Relaxed structures: PdGe

Hydrostatic pressure was applied to PdGe. The atoms and the lattice relaxed at each pressure.

PdGe (P213), relaxed in vdW-DF3-opt2 (Quantum ESPRESSO):
{"group": "P2_13", "cell": {"a": 5.026}, "sites": [["Ge", "4a", 0.0856, 0.5856, 0.9144], ["Pd", "4a", 0.0914, 0.0914, 0.0914]]}

PdGe (P213), relaxed in HSE12s (our DFT code):
{"group": "P2_13", "cell": {"a": 4.991}, "sites": [["Ge", "4a", 0.0907, 0.5907, 0.9093], ["Pd", "4a", 0.0979, 0.0979, 0.0979]]}

PdGe (P213), relaxed in optB88-vdW (CP2K):
{"group": "P2_13", "cell": {"a": 5.128}, "sites": [["Ge", "4a", 0.0798, 0.5798, 0.9202], ["Pd", "4a", 0.0871, 0.0871, 0.0871]]}

PdGe (P213), at 5 GPa, relaxed in r2SCAN (our DFT code):
{"group": "P2_13", "cell": {"a": 4.951}, "sites": [["Ge", "4a", 0.0905, 0.5905, 0.9095], ["Pd", "4a", 0.0945, 0.0945, 0.0945]]}

PdGe (P213), at 5 GPa, relaxed in PBEsol (our DFT code):
{"group": "P2_13", "cell": {"a": 4.922}, "sites": [["Ge", "4a", 0.091, 0.591, 0.909], ["Pd", "4a", 0.0953, 0.0953, 0.0953]]}

PdGe (P213), at 5 GPa, relaxed in LDA (VASP):
{"group": "P2_13", "cell": {"a": 4.898}, "sites": [["Ge", "4a", 0.0905, 0.5905, 0.9095], ["Pd", "4a", 0.0948, 0.0948, 0.0948]]}

PdGe (P213), at 5 GPa, relaxed in vdW-DF3-opt2 (Quantum ESPRESSO):
{"group": "P2_13", "cell": {"a": 4.967}, "sites": [["Ge", "4a", 0.0876, 0.5876, 0.9124], ["Pd", "4a", 0.0928, 0.0928, 0.0928]]}

PdGe (P213), at 5 GPa, relaxed in HSE06 (our DFT code):
{"group": "P2_13", "cell": {"a": 4.943}, "sites": [["Ge", "4a", 0.0914, 0.5914, 0.9086], ["Pd", "4a", 0.0969, 0.0969, 0.0969]]}

PdGe (P213), at 5 GPa, relaxed in HSE12s (our DFT code):
{"group": "P2_13", "cell": {"a": 4.935}, "sites": [["Ge", "4a", 0.0921, 0.5921, 0.9079], ["Pd", "4a", 0.0987, 0.0987, 0.0987]]}

PdGe (P213), at 5 GPa, relaxed in optB88-vdW (CP2K):
{"group": "P2_13", "cell": {"a": 5.055}, "sites": [["Ge", "4a", 0.084, 0.584, 0.916], ["Pd", "4a", 0.0899, 0.0899, 0.0899]]}

PdGe (P213), at 10 GPa, relaxed in r2SCAN (our DFT code):
{"group": "P2_13", "cell": {"a": 4.903}, "sites": [["Ge", "4a", 0.0919, 0.5919, 0.9081], ["Pd", "4a", 0.0954, 0.0954, 0.0954]]}

PdGe (P213), at 10 GPa, relaxed in PBEsol (our DFT code):
{"group": "P2_13", "cell": {"a": 4.876}, "sites": [["Ge", "4a", 0.092, 0.592, 0.908], ["Pd", "4a", 0.0958, 0.0958, 0.0958]]}

PdGe (P213), at 10 GPa, relaxed in LDA (VASP):
{"group": "P2_13", "cell": {"a": 4.856}, "sites": [["Ge", "4a", 0.0916, 0.5916, 0.9084], ["Pd", "4a", 0.0954, 0.0954, 0.0954]]}

PdGe (P213), at 10 GPa, relaxed in vdW-DF3-opt2 (Quantum ESPRESSO):
{"group": "P2_13", "cell": {"a": 4.916}, "sites": [["Ge", "4a", 0.0898, 0.5898, 0.9102], ["Pd", "4a", 0.0939, 0.0939, 0.0939]]}

PdGe (P213), at 10 GPa, relaxed in HSE06 (our DFT code):
{"group": "P2_13", "cell": {"a": 4.895}, "sites": [["Ge", "4a", 0.0926, 0.5926, 0.9074], ["Pd", "4a", 0.0975, 0.0975, 0.0975]]}

PdGe (P213), at 10 GPa, relaxed in HSE12s (our DFT code):
{"group": "P2_13", "cell": {"a": 4.887}, "sites": [["Ge", "4a", 0.0931, 0.5931, 0.9069], ["Pd", "4a", 0.0988, 0.0988, 0.0988]]}

PdGe (P213), at 10 GPa, relaxed in optB88-vdW (CP2K):
{"group": "P2_13", "cell": {"a": 4.996}, "sites": [["Ge", "4a", 0.0865, 0.5865, 0.9135], ["Pd", "4a", 0.0919, 0.0919, 0.0919]]}

PdGe (P213), at 15 GPa, relaxed in r2SCAN (our DFT code):
{"group": "P2_13", "cell": {"a": 4.861}, "sites": [["Ge", "4a", 0.0928, 0.5928, 0.9072], ["Pd", "4a", 0.0961, 0.0961, 0.0961]]}

PdGe (P213), at 15 GPa, relaxed in PBEsol (our DFT code):
{"group": "P2_13", "cell": {"a": 4.837}, "sites": [["Ge", "4a", 0.0928, 0.5928, 0.9072], ["Pd", "4a", 0.0962, 0.0962, 0.0962]]}

PdGe (P213), at 15 GPa, relaxed in LDA (VASP):
{"group": "P2_13", "cell": {"a": 4.819}, "sites": [["Ge", "4a", 0.0923, 0.5923, 0.9077], ["Pd", "4a", 0.0957, 0.0957, 0.0957]]}

PdGe (P213), at 15 GPa, relaxed in vdW-DF3-opt2 (Quantum ESPRESSO):
{"group": "P2_13", "cell": {"a": 4.872}, "sites": [["Ge", "4a", 0.0912, 0.5912, 0.9088], ["Pd", "4a", 0.0946, 0.0946, 0.0946]]}

PdGe (P213), at 15 GPa, relaxed in HSE06 (our DFT code):
{"group": "P2_13", "cell": {"a": 4.853}, "sites": [["Ge", "4a", 0.0934, 0.5934, 0.9066], ["Pd", "4a", 0.0979, 0.0979, 0.0979]]}

PdGe (P213), at 15 GPa, relaxed in HSE12s (our DFT code):
{"group": "P2_13", "cell": {"a": 4.846}, "sites": [["Ge", "4a", 0.0938, 0.5938, 0.9062], ["Pd", "4a", 0.0989, 0.0989, 0.0989]]}

PdGe (P213), at 15 GPa, relaxed in optB88-vdW (CP2K):
{"group": "P2_13", "cell": {"a": 4.946}, "sites": [["Ge", "4a", 0.0884, 0.5884, 0.9116], ["Pd", "4a", 0.0933, 0.0933, 0.0933]]}
